Relaxed structures: CrMoO6

Biaxial strain was applied to a sheet of CrMoO6 in its plane. Positive strain is tensile. Only the atoms relaxed in the strained cells.

A sheet of CrMoO6, relaxed in r2SCAN (VASP):
8
Lattice="3.5263 0 0 0 3.9907 0 0 0 19.2141" pbc="T T F"
O 1.763 3.828 6.652
Cr 1.763 3.58 8.21
O 1.763 1.991 8.392
O 0 3.988 8.674
O 1.763 3.979 10.422
O 0 2.088 10.864
Mo 0 0.357 11.039
O 0 0.143 12.7

A sheet of CrMoO6, relaxed in PBEsol (Quantum ESPRESSO):
8
Lattice="3.5289 0 0 0 3.934 0 0 0 19.2141" pbc="T T F"
O 1.764 3.786 6.679
Cr 1.764 3.542 8.221
O 1.764 1.962 8.402
O 0 3.933 8.678
O 1.764 3.922 10.41
O 0 2.068 10.848
Mo 0 0.33 11.025
O 0 0.127 12.689

A sheet of CrMoO6, relaxed in LDA+U (VASP):
8
Lattice="3.5531 0 0 0 3.8203 0 0 0 19.2141" pbc="T T F"
O 1.777 3.693 6.706
Cr 1.777 3.47 8.248
O 1.777 1.885 8.449
O 0 0.002 8.685
O 1.777 0.007 10.393
O 0 2.027 10.798
Mo 0 0.263 11.003
O 0 0.115 12.67

A sheet of CrMoO6, relaxed in LDA (CP2K):
8
Lattice="3.5261 0 0 0 3.843 0 0 0 19.2141" pbc="T T F"
O 1.763 3.705 6.703
Cr 1.763 3.478 8.241
O 1.763 1.899 8.441
O 0 0.006 8.687
O 1.763 3.834 10.386
O 0 2.043 10.801
Mo 0 0.288 11.009
O 0 0.12 12.685

A sheet of CrMoO6, -1% biaxial strain in its plane, relaxed in r2SCAN (VASP):
8
Lattice="3.4898 0 0 0 3.9489 0 0 0 19.2141" pbc="T T F"
O 1.745 3.783 6.603
Cr 1.745 3.561 8.165
O 1.745 1.972 8.369
O 0 0.021 8.644
O 1.745 3.922 10.443
O 0 2.065 10.893
Mo 0 0.332 11.086
O 0 0.141 12.749

A sheet of CrMoO6, -1% biaxial strain in its plane, relaxed in PBEsol (Quantum ESPRESSO):
8
Lattice="3.4933 0 0 0 3.8945 0 0 0 19.2141" pbc="T T F"
O 1.747 3.744 6.636
Cr 1.747 3.523 8.182
O 1.747 1.943 8.384
O 0 0.021 8.652
O 1.747 3.868 10.426
O 0 2.047 10.872
Mo 0 0.306 11.067
O 0 0.127 12.733

A sheet of CrMoO6, -1% biaxial strain in its plane, relaxed in LDA+U (VASP):
8
Lattice="3.5179 0 0 0 3.7816 0 0 0 19.2141" pbc="T T F"
O 1.759 3.656 6.672
Cr 1.759 3.452 8.217
O 1.759 1.867 8.434
O 0 0.022 8.668
O 1.759 3.78 10.401
O 0 2.001 10.815
Mo 0 0.234 11.038
O 0 0.114 12.708

A sheet of CrMoO6, -1% biaxial strain in its plane, relaxed in LDA (CP2K):
8
Lattice="3.4908 0 0 0 3.8048 0 0 0 19.2141" pbc="T T F"
O 1.745 3.663 6.67
Cr 1.745 3.458 8.21
O 1.745 1.878 8.429
O 0 0.024 8.667
O 1.745 3.787 10.394
O 0 2.021 10.817
Mo 0 0.265 11.044
O 0 0.122 12.722

A sheet of CrMoO6, -0.5% biaxial strain in its plane, relaxed in r2SCAN (VASP):
8
Lattice="3.5075 0 0 0 3.9688 0 0 0 19.2141" pbc="T T F"
O 1.754 3.802 6.627
Cr 1.754 3.569 8.188
O 1.754 1.979 8.382
O 0 0.009 8.659
O 1.754 3.95 10.432
O 0 2.077 10.878
Mo 0 0.346 11.062
O 0 0.144 12.724

A sheet of CrMoO6, -0.5% biaxial strain in its plane, relaxed in PBEsol (Quantum ESPRESSO):
8
Lattice="3.5109 0 0 0 3.9142 0 0 0 19.2141" pbc="T T F"
O 1.755 3.765 6.658
Cr 1.755 3.533 8.202
O 1.755 1.953 8.394
O 0 0.01 8.665
O 1.755 3.894 10.418
O 0 2.057 10.86
Mo 0 0.317 11.045
O 0 0.127 12.711

A sheet of CrMoO6, -0.5% biaxial strain in its plane, relaxed in LDA+U (VASP):
8
Lattice="3.5356 0 0 0 3.8007 0 0 0 19.2141" pbc="T T F"
O 1.768 3.674 6.689
Cr 1.768 3.461 8.233
O 1.768 1.876 8.443
O 0 0.012 8.677
O 1.768 0.003 10.396
O 0 2.014 10.807
Mo 0 0.248 11.02
O 0 0.115 12.688

A sheet of CrMoO6, -0.5% biaxial strain in its plane, relaxed in LDA (CP2K):
8
Lattice="3.5084 0 0 0 3.824 0 0 0 19.2141" pbc="T T F"
O 1.754 3.685 6.686
Cr 1.754 3.468 8.226
O 1.754 1.889 8.435
O 0 0.015 8.677
O 1.754 3.81 10.39
O 0 2.032 10.809
Mo 0 0.277 11.027
O 0 0.12 12.703

A sheet of CrMoO6, +0.5% biaxial strain in its plane, relaxed in r2SCAN (VASP):
8
Lattice="3.5427 0 0 0 4.0087 0 0 0 19.2141" pbc="T T F"
O 1.771 3.847 6.673
Cr 1.771 3.589 8.23
O 1.771 2 8.401
O 0 3.995 8.687
O 1.771 4.003 10.413
O 0 2.097 10.851
Mo 0 0.369 11.019
O 0 0.143 12.678

A sheet of CrMoO6, +0.5% biaxial strain in its plane, relaxed in PBEsol (Quantum ESPRESSO):
8
Lattice="3.5462 0 0 0 3.9535 0 0 0 19.2141" pbc="T T F"
O 1.773 3.807 6.698
Cr 1.773 3.551 8.239
O 1.773 1.973 8.41
O 0 3.941 8.69
O 1.773 3.948 10.403
O 0 2.078 10.837
Mo 0 0.342 11.006
O 0 0.127 12.669

A sheet of CrMoO6, +0.5% biaxial strain in its plane, relaxed in LDA+U (VASP):
8
Lattice="3.5712 0 0 0 3.8388 0 0 0 19.2141" pbc="T T F"
O 1.786 3.712 6.721
Cr 1.786 3.479 8.262
O 1.786 1.895 8.456
O 0 3.831 8.693
O 1.786 0.012 10.389
O 0 2.037 10.791
Mo 0 0.275 10.987
O 0 0.114 12.653

A sheet of CrMoO6, +0.5% biaxial strain in its plane, relaxed in LDA (CP2K):
8
Lattice="3.5437 0 0 0 3.8624 0 0 0 19.2141" pbc="T T F"
O 1.772 3.726 6.72
Cr 1.772 3.488 8.256
O 1.772 1.91 8.447
O 0 3.859 8.695
O 1.772 3.859 10.381
O 0 2.053 10.794
Mo 0 0.3 10.992
O 0 0.118 12.667

A sheet of CrMoO6, +1% biaxial strain in its plane, relaxed in r2SCAN (VASP):
8
Lattice="3.5603 0 0 0 4.0287 0 0 0 19.2141" pbc="T T F"
O 1.78 3.872 6.691
Cr 1.78 3.6 8.246
O 1.78 2.011 8.406
O 0 4.005 8.698
O 1.78 0.002 10.406
O 0 2.105 10.843
Mo 0 0.378 11.002
O 0 0.141 12.66

A sheet of CrMoO6, +1% biaxial strain in its plane, relaxed in PBEsol (Quantum ESPRESSO):
8
Lattice="3.5638 0 0 0 3.9732 0 0 0 19.2141" pbc="T T F"
O 1.782 3.829 6.716
Cr 1.782 3.561 8.255
O 1.782 1.983 8.416
O 0 3.95 8.699
O 1.782 0.003 10.397
O 0 2.088 10.829
Mo 0 0.353 10.989
O 0 0.126 12.651

A sheet of CrMoO6, +1% biaxial strain in its plane, relaxed in LDA+U (VASP):
8
Lattice="3.5889 0 0 0 3.8579 0 0 0 19.2141" pbc="T T F"
O 1.794 3.733 6.737
Cr 1.794 3.488 8.276
O 1.794 1.905 8.46
O 0 3.84 8.701
O 1.794 0.018 10.385
O 0 2.048 10.785
Mo 0 0.286 10.971
O 0 0.113 12.636

A sheet of CrMoO6, +1% biaxial strain in its plane, relaxed in LDA (CP2K):
8
Lattice="3.5613 0 0 0 3.8816 0 0 0 19.2141" pbc="T T F"
O 1.781 3.746 6.734
Cr 1.781 3.499 8.269
O 1.781 1.922 8.453
O 0 3.87 8.702
O 1.781 0.002 10.377
O 0 2.062 10.789
Mo 0 0.31 10.978
O 0 0.115 12.651
